Orthorhombic Pb2RuTaO6 from first principles

This crystal was derived from Pb2BiTaO6 (Pmm2; itself made from PbTiO3 by substitution) by replacing Bi by Ru.

Method
VASP relaxed the cell in rev-vdW-DF2, with PBE PAW potentials (O, Ru_pv, Ta_pv, Pb_d), a 520 eV cutoff, Gaussian smearing of 0.1 eV.

Computing times, on virtual CPUs of a shared server
Method | k-points | One run
rev-vdW-DF2 (VASP) | 8×4×6 | 2.4 min on 16 CPUs
One run is the wall time to compute the 10-atom cell from scratch, at fixed geometry with those k-points, plus any analysis of its bands, orbitals and charges, which differs between methods.

The cell's proportions changed by 38% as it relaxed. A machine-learned potential finds that this structure, once disturbed, distorts and gains at least 15 meV per atom. The density of states is a broadened average over interpolated bands, and can be 20% or more from the value at the Fermi level itself. rev-vdW-DF2 often misses the gap of magnetic compounds like this one. The spins were started parallel, and another order may lie lower.

Structure
The crystal is orthorhombic (Pmm2). Its primitive cell in JSON:
{"lattice_angstrom": [[4.0308, 0.0, 0.0], [0.0, 8.0193, 0.0], [0.0, 0.0, 4.0349]], "species": ["O", "O", "O", "O", "O", "O", "Ta", "Pb", "Pb", "Ru"], "fractional": [[0.5, 0.7543, 0.4687], [0.0, 0.0, 0.4766], [0.5, 0.0, 0.9667], [0.5, 0.2457, 0.4687], [0.0, 0.5, 0.4942], [0.5, 0.5, 0.9594], [0.5, 0.0, 0.4567], [0.0, 0.7207, 0.9348], [0.0, 0.2793, 0.9348], [0.5, 0.5, 0.4589]]}

Properties
Formation energy (eV/atom): rev-vdW-DF2 gives −1.813
Spin moment per atom (μB): rev-vdW-DF2 gives 0.09
Volume per atom (Å³): rev-vdW-DF2 gives 13.04
Density of states at E_F (states/eV per atom): rev-vdW-DF2 gives 0.31

It has no band gap in rev-vdW-DF2, and the states at the Fermi level are mainly Ru d and O p.